Orthorhombic LuScNi2Ga4 from first principles

LuScNi2Ga4 was derived from ScNiGa2 (Cmcm) by replacing 50% of the Sc by Lu in an ordered pattern.

We optimised the atoms and lattice with plane-wave r2SCAN in our DFT code, keeping the symmetry. For comparison we relaxed it with the hybrid HSE06 (our DFT code), the machine-learned potential PET-OMat-S and the hybrid HISS (our DFT code).

Computing times, on virtual CPUs of a shared AMD EPYC server
Method | k-points | One run
r2SCAN (our DFT code) | 10×10×6 | 3 min on 1 CPU
MVS (VASP) | 10×10×6 | not given
r2SCAN+rVV10 (our DFT code) | 10×10×6 | 2.7 min on 1 CPU
HISS (our DFT code) | 8×8×5 | 1.7 min on 8 CPUs
HSE06 (our DFT code) | 8×8×5 | 1.8 min on 8 CPUs
PET-OMat-S | n/a | under 1 s on 1 CPU
One run is the wall time to compute the 8-atom cell from scratch, at fixed geometry with those k-points, plus any analysis of its bands, orbitals and charges, which differs between methods.

The properties listed below are for a state with no moment on Ni. HSE06 tends to make a metal's bands too wide and its moments too large, so a GGA is often nearer to measurement. HISS tends to make a metal's bands too wide and its moments too large, so a GGA is often nearer to measurement. HISS is a doubly range-separated hybrid on PBE, with exact exchange only at middle range. The density of states is a broadened average over interpolated bands, and can be 20% or more from the value at the Fermi level itself.

The crystal is orthorhombic (Amm2). Its primitive cell in fractional coordinates:
a, b, c = 5.233, 5.233, 6.47 Å; α, β, γ = 90°, 90°, 134.61°
Lu 0.9261 0.0739 0.25
Sc 0.0748 0.9252 0.75
Ni 0.2088 0.7912 0.25
Ni 0.7934 0.2066 0.75
Ga 0.639 0.361 0.0484
Ga 0.3595 0.6405 0.9455
Ga 0.3595 0.6405 0.5545
Ga 0.639 0.361 0.4516

At 0 K, PBEsol in our DFT code finds no imaginary vibration at the zone centre.

Property | r2SCAN | HSE06 | PET-OMat-S | HISS
Formation energy (eV/atom) | −0.691 | −0.706 | −0.632 | n/a
Volume per atom (Å³) | 15.76 | 15.97 | 16.19 | 15.74
Bulk modulus (GPa) | 115 | 112 | 100 | n/a
Density of states within 0.4 eV of E_F (states/eV per atom) | 0.38 | 0.31 | n/a | 0.29
Shear modulus (GPa) | 67 | 66 | 53 | n/a
Debye temperature from elasticity (K) | 380 | 378 | 340 | n/a

It has no band gap in r2SCAN. It has none in HISS or HSE06 either.